Relaxed structures: BaRuIn3

In BaRuIn3, every Ru atom was replaced by Co or Cu. Each began in the structure of BaRuIn3, and the atoms and the lattice relaxed within its symmetry.

BaRuIn3 (Pm-3m), relaxed in AM05 (VASP):
{"group": "Pm-3m", "cell": {"a": 5.146}, "sites": [["Ba", "1a", 0, 0, 0], ["In", "3c", 0, 0.5, 0.5], ["Ru", "1b", 0.5, 0.5, 0.5]]}

BaRuIn3 (Pm-3m), relaxed in SOGGA (VASP):
{"group": "Pm-3m", "cell": {"a": 5.124}, "sites": [["Ba", "1a", 0, 0, 0], ["In", "3c", 0, 0.5, 0.5], ["Ru", "1b", 0.5, 0.5, 0.5]]}

BaRuIn3 (Pm-3m), relaxed in HSE06 (our DFT code):
{"group": "Pm-3m", "cell": {"a": 5.172}, "sites": [["Ba", "1a", 0, 0, 0], ["In", "3c", 0, 0.5, 0.5], ["Ru", "1b", 0.5, 0.5, 0.5]]}

BaCoIn3 (Pm-3m), relaxed in PBEsol (our DFT code):
{"group": "Pm-3m", "cell": {"a": 4.986}, "sites": [["Ba", "1a", 0, 0, 0], ["Co", "1b", 0.5, 0.5, 0.5], ["In", "3c", 0, 0.5, 0.5]]}

BaCoIn3 (Pm-3m), relaxed in AM05 (VASP):
{"group": "Pm-3m", "cell": {"a": 4.988}, "sites": [["Ba", "1a", 0, 0, 0], ["Co", "1b", 0.5, 0.5, 0.5], ["In", "3c", 0, 0.5, 0.5]]}

BaCoIn3 (Pm-3m), relaxed in SOGGA (VASP):
{"group": "Pm-3m", "cell": {"a": 4.964}, "sites": [["Ba", "1a", 0, 0, 0], ["Co", "1b", 0.5, 0.5, 0.5], ["In", "3c", 0, 0.5, 0.5]]}

BaCoIn3 (Pm-3m), relaxed in HSE06 (our DFT code):
{"group": "Pm-3m", "cell": {"a": 5.023}, "sites": [["Ba", "1a", 0, 0, 0], ["Co", "1b", 0.5, 0.5, 0.5], ["In", "3c", 0, 0.5, 0.5]]}

BaCuIn3 (Pm-3m), unstable to distortion according to a learned potential, relaxed in PBEsol (our DFT code):
{"group": "Pm-3m", "cell": {"a": 5.129}, "sites": [["Ba", "1a", 0, 0, 0], ["Cu", "1b", 0.5, 0.5, 0.5], ["In", "3c", 0, 0.5, 0.5]]}

BaCuIn3 (Pm-3m), unstable to distortion according to a learned potential, relaxed in AM05 (VASP):
{"group": "Pm-3m", "cell": {"a": 5.141}, "sites": [["Ba", "1a", 0, 0, 0], ["Cu", "1b", 0.5, 0.5, 0.5], ["In", "3c", 0, 0.5, 0.5]]}

BaCuIn3 (Pm-3m), unstable to distortion according to a learned potential, relaxed in SOGGA (VASP):
{"group": "Pm-3m", "cell": {"a": 5.102}, "sites": [["Ba", "1a", 0, 0, 0], ["Cu", "1b", 0.5, 0.5, 0.5], ["In", "3c", 0, 0.5, 0.5]]}

BaCuIn3 (Pm-3m), unstable to distortion according to a learned potential, relaxed in HSE06 (our DFT code):
{"group": "Pm-3m", "cell": {"a": 5.217}, "sites": [["Ba", "1a", 0, 0, 0], ["Cu", "1b", 0.5, 0.5, 0.5], ["In", "3c", 0, 0.5, 0.5]]}

BaCoIn3 (Pm-3m), held on the lattice of BaRuIn3, spin-polarized, relaxed in r2SCAN (our DFT code):
{"group": "Pm-3m", "cell": {"a": 5.185}, "sites": [["Ba", "1a", 0, 0, 0], ["Co", "1b", 0.5, 0.5, 0.5], ["In", "3c", 0, 0.5, 0.5]]}

BaCoIn3 (Pm-3m), held on the lattice of BaRuIn3, spin-polarized, relaxed in PBEsol (our DFT code):
{"group": "Pm-3m", "cell": {"a": 5.142}, "sites": [["Ba", "1a", 0, 0, 0], ["Co", "1b", 0.5, 0.5, 0.5], ["In", "3c", 0, 0.5, 0.5]]}

BaCoIn3 (Pm-3m), held on the lattice of BaRuIn3, spin-polarized, relaxed in AM05 (VASP):
{"group": "Pm-3m", "cell": {"a": 5.145}, "sites": [["Ba", "1a", 0, 0, 0], ["Co", "1b", 0.5, 0.5, 0.5], ["In", "3c", 0, 0.5, 0.5]]}

BaCoIn3 (Pm-3m), held on the lattice of BaRuIn3, spin-polarized, relaxed in SOGGA (VASP):
{"group": "Pm-3m", "cell": {"a": 5.124}, "sites": [["Ba", "1a", 0, 0, 0], ["Co", "1b", 0.5, 0.5, 0.5], ["In", "3c", 0, 0.5, 0.5]]}

BaCoIn3 (Pm-3m), held on the lattice of BaRuIn3, spin-polarized, relaxed in HSE06 (our DFT code):
{"group": "Pm-3m", "cell": {"a": 5.172}, "sites": [["Ba", "1a", 0, 0, 0], ["Co", "1b", 0.5, 0.5, 0.5], ["In", "3c", 0, 0.5, 0.5]]}
